HgZnSe2 (R-3m)

HgZnSe2 was derived from PbZnSe2 (R-3m; itself made from PbTe by substitution) by replacing Pb by Hg.

PBE: plane-wave DFT (VASP), gave the structure
PET-MAD-S 1.6: machine-learned potential, relaxed for itself

Computing times, on virtual CPUs of a shared server
Method | k-points | One run
PBE (VASP) | 10×10×10 | 79 s on 1 CPU
PET-MAD-S 1.6 | n/a | under 1 s on 1 CPU
One run is the wall time to compute the 4-atom cell from scratch, at fixed geometry with those k-points, plus any analysis of its bands, orbitals and charges, which differs between methods.

A machine-learned potential finds that this structure, once disturbed, distorts and gains at least 130 meV per atom. The density of states is a broadened average over interpolated bands, and can be 20% or more from the value at the Fermi level itself. The Fermi velocity is from interpolated bands, which at times puts it 10 to 20% too low.

Method | Formation energy (eV/atom) | Volume per atom (Å³) | Density of states at E_F (states/eV per atom) | Mean Fermi velocity (10⁵ m/s)
PBE | −0.203 | 21.91 | 0.43 | 4.7
PET-MAD-S 1.6 | −0.313 | 21.24 | n/a | n/a

It has no band gap in PBE, and the states at the Fermi level are mainly Se p.

At 0 K, PET-MAD-S 1.6 finds it unstable, with imaginary vibration at the zone centre (down to 74i cm⁻¹).

Trigonal, R-3m (No. 166, hexagonal axes), with a = 3.942 Å, c = 19.530 Å
Zn 3a (0, 0, 0)
Se 6c (0, 0, 0.2594)
Hg 3b (0, 0, 1/2)